Crystal record: Ti6SnGePt (P-6)

Ti6SnGePt was modelled from Ti6Ge2Si (P-62m) by replacing Si by Pt, then replacing 50% of the Ge by Sn in an ordered pattern.

We optimised the atoms and lattice with plane-wave r2SCAN in our DFT code, keeping the symmetry. For comparison we relaxed it with the hybrid HSE06 (our DFT code), PBEsol (Quantum ESPRESSO) and the machine-learned potential PET-OMat-S.

Computing times, on virtual CPUs of a shared AMD EPYC server
Method | k-points | One run
r2SCAN (our DFT code) | 5×5×9 | 63 s on 1 CPU
r2SCAN (VASP) | 5×5×9 | not given
PBEsol (Quantum ESPRESSO) | 5×5×9 | not given
MGGAC (VASP) | 5×5×9 | not given
LAK (VASP) | 5×5×9 | not given
HSE06 (our DFT code) | 5×5×9 | 2 min on 6 CPUs
HISS (our DFT code) | 5×5×9 | 3.3 min on 6 CPUs
PET-OMat-S | n/a | 1 s on 1 CPU
One run is the wall time to compute the 9-atom cell from scratch, at fixed geometry with those k-points, plus any analysis of its bands, orbitals and charges, which differs between methods.

HSE06 tends to make a metal's bands too wide and its moments too large, so a GGA is often nearer to measurement. The density of states is a broadened average over interpolated bands, and can be 20% or more from the value at the Fermi level itself. The k-mesh alone can make changes of about 3% in the density of states, so its trend here is hardly resolved.

{"space_group": "P-6 (No. 174)", "abc_angstrom": [7.377, 7.377, 3.301], "angles": [90, 90, 120], "sites": [["Pt", "1b", 0, 0, 0.5], ["Ti", "3j", 0.2578, 0.2669, 0], ["Ti", "3k", 0.0241, 0.4146, 0.5], ["Sn", "1e", 0.6667, 0.3333, 0], ["Ge", "1c", 0.3333, 0.6667, 0]]}

At 0 K, PET-OMat-S finds no imaginary vibration in a supercell of 36 atoms. Its r2SCAN energy of mixing from Ti6Ge2Pt and Ti6Sn2Pt in the P-62m structure is −6 meV/atom.

Method | Formation energy (eV/atom) | Volume per atom (Å³) | Bulk modulus (GPa) | Density of states within 0.4 eV of E_F (states/eV per atom)
r2SCAN | −0.585 | 17.28 | n/a | 0.94
HSE06 | −0.584 | 17.09 | n/a | 0.65
PBEsol | −0.574 | 16.85 | n/a | 1.02
PET-OMat-S | −0.534 | 17.49 | 125 | n/a

It has no band gap in r2SCAN, and the states at the Fermi level are mainly Ti d. It has none in HSE06 or HISS either.